Relaxed structures: Mg2RhCoSb2

In Mg2RhCoSb2, one Rh atom in 4 was replaced by Fe or Ir. All runs used one cell of 24 atoms, in which the atoms and the lattice relaxed.

Mg2RhCoSb2 (C2/c), spin-polarized, relaxed in PBEsol:
{"group": "C2/c", "cell": {"a": 8.459, "b": 12.395, "c": 5.957, "beta": 134.74}, "sites": [["Co", "4e", 0, 0, 0.75], ["Mg", "8f", 0.2419, 0.3592, 0.2419], ["Rh", "4e", 0, 0.5, 0.75], ["Sb", "8f", 0.2308, 0.1264, 0.2308]]}

Mg2RhCoSb2 (C2/c), spin-polarized, relaxed in HSE06 (doubtful):
{"group": "C2/c", "cell": {"a": 8.647, "b": 12.474, "c": 6.109, "beta": 134.93}, "sites": [["Co", "4e", 0, 0, 0.25], ["Mg", "8f", 0.2396, 0.3606, 0.2396], ["Rh", "4e", 0, 0.5, 0.75], ["Sb", "8f", 0.2417, 0.1288, 0.2417]]}

Fe substituting for Rh in Mg2RhCoSb2 (C2/c), 1 in 4, spin-polarized, relaxed in PBEsol:
24
Lattice="2.9887 -6.1753 -2.9849 -2.9887 -6.1753 2.9849 -5.9824 0 -5.975" pbc="T T T"
Co -2.993 -6.149 -7.467
Mg -4.452 -10.592 -5.961
Sb -1.597 -4.605 -5.964
Mg -4.523 -4.417 -5.988
Sb -4.429 -7.682 -5.911
Fe -5.982 -6.161 -4.482
Co -2.934 -6.178 -4.483
Rh -0.002 -6.187 -4.479
Sb -7.535 -7.682 -3.053
Mg -1.513 -10.62 -3.013
Mg -4.523 -7.901 -2.981
Sb -1.597 -7.75 -2.99
Sb -4.426 -4.664 -3.049
Mg -1.48 -4.445 -2.961
Mg -4.471 -1.761 -3.017
Rh -5.988 -6.176 -1.466
Co -2.991 -6.201 -1.494
Rh 0.006 -6.176 -1.523
Sb -1.396 -10.781 -0.009
Mg -1.458 -7.901 -0.008
Sb -4.384 -7.75 0.002
Mg -1.51 -1.761 0.028
Sb -1.556 -4.664 0.06
Co -3.047 -6.178 1.494

Fe substituting for Rh in Mg2RhCoSb2 (C2/c), 1 in 4, spin-polarized, relaxed in HSE06 (doubtful):
24
Lattice="3.0547 -6.3055 -3.0113 -3.0547 -6.3055 3.0113 -6.1207 0 -6.0339" pbc="T T T"
Co -3.065 -6.302 -7.538
Mg -4.647 -4.493 -6.051
Sb -4.621 -1.63 -6.053
Mg -4.537 -10.798 -6.014
Sb -4.563 -7.936 -6.012
Sb -1.569 -4.718 -6.014
Fe -6.119 -6.295 -4.527
Co -3.097 -6.309 -4.501
Rh -0.004 -6.321 -4.521
Mg -1.591 -10.831 -3.038
Mg -4.637 -8.137 -2.988
Sb -1.569 -7.915 -3.014
Sb -4.553 -4.645 -3.019
Mg -1.472 -4.525 -2.993
Mg -4.538 -1.767 -3.041
Rh -6.114 -6.307 -1.471
Co -3.059 -6.3 -1.51
Rh -0.004 -6.307 -1.549
Sb -1.494 -11.024 -0.017
Mg -1.481 -8.137 -0.032
Sb -4.549 -7.915 -0.006
Sb -1.565 -4.645 -0.001
Mg -1.58 -1.767 0.021
Co -3.021 -6.309 1.481

Ir substituting for Rh in Mg2RhCoSb2 (C2/c), 1 in 4, spin-polarized, relaxed in PBEsol:
24
Lattice="3.0061 -6.1991 -2.9771 -3.0061 -6.1991 2.9771 -6.0149 0 -5.9569" pbc="T T T"
Co -3.008 -6.209 -7.445
Sb -4.392 -7.774 -5.961
Sb -1.624 -4.637 -5.956
Mg -4.552 -4.454 -5.966
Sb -4.631 -1.575 -5.953
Mg -4.471 -10.653 -5.947
Ir -6.015 -6.198 -4.468
Co -3.023 -6.199 -4.465
Rh -0.001 -6.2 -4.467
Mg -1.56 -10.654 -2.971
Mg -4.554 -7.954 -2.972
Sb -1.624 -7.766 -2.979
Sb -4.391 -4.62 -2.976
Mg -1.448 -4.455 -2.985
Mg -4.457 -1.734 -2.974
Rh -6.009 -6.199 -1.498
Co -3.007 -6.19 -1.49
Rh -0.005 -6.199 -1.481
Sb -1.384 -10.836 0
Mg -1.46 -7.954 -0.007
Sb -4.39 -7.766 0
Sb -1.623 -4.62 -0.004
Mg -1.557 -1.734 -0.005
Co -2.991 -6.199 1.486

Ir substituting for Rh in Mg2RhCoSb2 (C2/c), 1 in 4, spin-polarized, relaxed in HSE06 (doubtful):
24
Lattice="3.0636 -6.2603 -3.0212 -3.0636 -6.2603 3.0212 -6.1269 0 -6.0421" pbc="T T T"
Co -3.063 -6.273 -7.553
Mg -4.647 -4.503 -6.052
Mg -4.544 -10.763 -6.032
Sb -4.54 -7.875 -6.035
Sb -1.597 -4.648 -6.043
Sb -4.65 -1.615 -6.049
Ir -6.127 -6.258 -4.532
Co -3.065 -6.26 -4.529
Rh 0 -6.261 -4.532
Mg -1.609 -10.767 -3.009
Mg -4.651 -8.024 -3.011
Sb -1.594 -7.876 -3.02
Sb -4.541 -4.641 -3.027
Mg -1.455 -4.507 -3.033
Mg -4.523 -1.747 -3.011
Rh -6.126 -6.261 -1.526
Rh -0.001 -6.261 -1.495
Co -3.063 -6.248 -1.511
Sb -1.467 -10.909 0
Mg -1.475 -8.024 -0.01
Sb -4.533 -7.876 -0.001
Sb -1.586 -4.641 0.006
Mg -1.604 -1.747 -0.01
Co -3.062 -6.26 1.508
